Relaxed structures: Nb2CN

Biaxial strain was applied to Nb2CN in the (0001) plane. Positive strain is tensile. The atoms and the rest of the lattice relaxed, so that the only stress is the imposed one.

Nb2CN (P-3m1), relaxed in PBE (VASP):
{"group": "P-3m1", "cell": {"a": 3.038, "c": 5.48}, "sites": [["C", "1a", 0, 0, 0], ["N", "1b", 0, 0, 0.5], ["Nb", "2d", "1/3", "2/3", 0.2445]]}

Nb2CN (P-3m1), relaxed in LAK (VASP):
{"group": "P-3m1", "cell": {"a": 3.055, "c": 5.532}, "sites": [["C", "1a", 0, 0, 0], ["N", "1b", 0, 0, 0.5], ["Nb", "2d", "1/3", "2/3", 0.2428]]}

Nb2CN (P-3m1), -1% biaxial strain in the (0001) plane, relaxed in PBEsol (Quantum ESPRESSO):
{"group": "P-3m1", "cell": {"a": 2.983, "c": 5.461}, "sites": [["C", "1a", 0, 0, 0], ["N", "1b", 0, 0, 0.5], ["Nb", "2d", "1/3", "2/3", 0.2452]]}

Nb2CN (P-3m1), -1% biaxial strain in the (0001) plane, relaxed in LAK (VASP):
{"group": "P-3m1", "cell": {"a": 3.024, "c": 5.56}, "sites": [["C", "1a", 0, 0, 0], ["N", "1b", 0, 0, 0.5], ["Nb", "2d", "1/3", "2/3", 0.2426]]}

Nb2CN (P-3m1), +1% biaxial strain in the (0001) plane, relaxed in PBEsol (Quantum ESPRESSO):
{"group": "P-3m1", "cell": {"a": 3.043, "c": 5.396}, "sites": [["C", "1a", 0, 0, 0], ["N", "1b", 0, 0, 0.5], ["Nb", "2d", "1/3", "2/3", 0.2455]]}

Nb2CN (P-3m1), +1% biaxial strain in the (0001) plane, relaxed in LAK (VASP):
{"group": "P-3m1", "cell": {"a": 3.085, "c": 5.504}, "sites": [["C", "1a", 0, 0, 0], ["N", "1b", 0, 0, 0.5], ["Nb", "2d", "1/3", "2/3", 0.243]]}

Nb2CN (P-3m1), +2% biaxial strain in the (0001) plane, relaxed in PBEsol (Quantum ESPRESSO):
{"group": "P-3m1", "cell": {"a": 3.073, "c": 5.365}, "sites": [["C", "1a", 0, 0, 0], ["N", "1b", 0, 0, 0.5], ["Nb", "2d", "1/3", "2/3", 0.2455]]}

Nb2CN (P-3m1), +2% biaxial strain in the (0001) plane, relaxed in PBE (VASP):
{"group": "P-3m1", "cell": {"a": 3.099, "c": 5.418}, "sites": [["C", "1a", 0, 0, 0], ["N", "1b", 0, 0, 0.5], ["Nb", "2d", "1/3", "2/3", 0.2447]]}

Nb2CN (P-3m1), +2% biaxial strain in the (0001) plane, relaxed in LAK (VASP):
{"group": "P-3m1", "cell": {"a": 3.116, "c": 5.475}, "sites": [["C", "1a", 0, 0, 0], ["N", "1b", 0, 0, 0.5], ["Nb", "2d", "1/3", "2/3", 0.2431]]}

Nb2CN (P-3m1), +2% biaxial strain in the (0001) plane, other dimensions held, relaxed in PBEsol (Quantum ESPRESSO):
{"group": "P-3m1", "cell": {"a": 3.073, "c": 5.429}, "sites": [["C", "1a", 0, 0, 0], ["N", "1b", 0, 0, 0.5], ["Nb", "2d", "1/3", "2/3", 0.2451]]}

Nb2CN (P-3m1), +2% biaxial strain in the (0001) plane, other dimensions held, relaxed in LAK (VASP):
{"group": "P-3m1", "cell": {"a": 3.116, "c": 5.532}, "sites": [["C", "1a", 0, 0, 0], ["N", "1b", 0, 0, 0.5], ["Nb", "2d", "1/3", "2/3", 0.2426]]}
